Relaxed structures: TiAsCl

The amount of S in strained TiAsCl was varied, by putting it in place of one Cl atom in cells of 27 and 12 atoms. In each cell the atoms and the lattice normal to the strained plane relaxed.

TiAsCl (P3m1), under -1% of biaxial strain in the (0001) plane, relaxed in PBE+D3(BJ) (VASP):
{"group": "P3m1", "cell": {"a": 3.422, "c": 5.941}, "sites": [["As", "1c", "2/3", "1/3", 0.2562], ["Cl", "1a", 0, 0, 0.7376], ["Ti", "1b", "1/3", "2/3", 0.0062]]}

S substituting for Cl in TiAsCl (P3m1), under -1% of biaxial strain in the (0001) plane, 11.1% S, relaxed in PBE+D3(BJ) (VASP):
{"group": "R3m", "cell": {"a": 10.265, "c": 17.7}, "sites": [["As", "9b", 0.1101, 0.5551, 0.8638], ["As", "9b", 0.1103, 0.5551, 0.5323], ["As", "9b", 0.111, 0.2219, 0.5311], ["Cl", "3a", 0, 0, 0.3563], ["Cl", "3a", 0, 0, 0.6908], ["Cl", "18c", 0.0016, 0.3334, 0.3567], ["S", "3a", 0, 0, 0.0262], ["Ti", "9b", 0.2152, 0.1076, 0.1087], ["Ti", "9b", 0.2216, 0.1108, 0.4461], ["Ti", "9b", 0.2221, 0.1111, 0.7801]]}

S substituting for Cl in TiAsCl (P3m1), under -1% of biaxial strain in the (0001) plane, 25% S, relaxed in PBE+D3(BJ) (VASP):
{"group": "P3m1", "cell": {"a": 6.844, "c": 5.846}, "sites": [["As", "1a", 0, 0, 0.7375], ["As", "3d", 0.0024, 0.5012, 0.7335], ["Cl", "3d", 0.3355, 0.1678, 0.2644], ["S", "1b", "1/3", "2/3", 0.2559], ["Ti", "1c", "2/3", "1/3", 0.9896], ["Ti", "3d", 0.1714, 0.3428, 0.0078]]}
